Trigonal LaBi2TiO6 from first principles

This crystal was derived from LaY2ScO6 (P3m1; itself made from La2O3 by substitution) by replacing Y by Lu, then replacing Sc by Ti, then replacing Lu by Bi.

Method
Structure relaxed by PBE in the program VASP. Also run on that structure: r2SCAN+rVV10 (VASP). Relaxed separately: the machine-learned potential MACE-MPA-0.

Computing times, on virtual CPUs of a shared server
Method | k-points | One run
PBE (VASP) | 11×11×3 | 2.6 min on 12 CPUs
r2SCAN+rVV10 (VASP) | 11×11×3 | 39 min on 4 CPUs
MACE-MPA-0 | n/a | under 1 s on 1 CPU
One run is the wall time to compute the 10-atom cell from scratch, at fixed geometry with those k-points, plus any analysis of its bands, orbitals and charges, which differs between methods.

A machine-learned potential finds that this structure, once disturbed, distorts and gains at least 198 meV per atom. The density of states is a broadened average over interpolated bands, and can be 20% or more from the value at the Fermi level itself. PBE often misses the gap of magnetic compounds like this one. The spins were started parallel, and another order may lie lower.

Structure
The crystal is trigonal (P3m1). Its primitive cell in JSON:
{"lattice_angstrom": [[3.7693, 0.0, 0.0], [-1.8846, 3.2643, 0.0], [0.0, 0.0, 12.0091]], "species": ["O", "O", "O", "O", "O", "O", "Ti", "Bi", "Bi", "La"], "fractional": [[0.0, 0.0, 0.1845], [0.6667, 0.3333, 0.3267], [0.3333, 0.6667, 0.9751], [0.0, 0.0, 0.6537], [0.6667, 0.3333, 0.7927], [0.3333, 0.6667, 0.5181], [0.6667, 0.3333, 0.6321], [0.0, 0.0, 0.4091], [0.6667, 0.3333, 0.1366], [0.0, 0.0, 0.8714]]}

Properties
Formation energy (eV/atom): PBE gives −1.989
Spin moment per atom (μB): PBE gives 0.10, r2SCAN+rVV10 gives 0.10
Volume per atom (Å³): PBE gives 14.78, MACE-MPA-0 gives 14.80
Density of states at E_F (states/eV per atom): PBE gives 0.37, r2SCAN+rVV10 gives 0.30

It has no band gap in PBE, and the states at the Fermi level are mainly Ti d.

Stability
At 0 K, MACE-MPA-0 finds it unstable, with imaginary vibration at the zone centre (down to 183i cm⁻¹).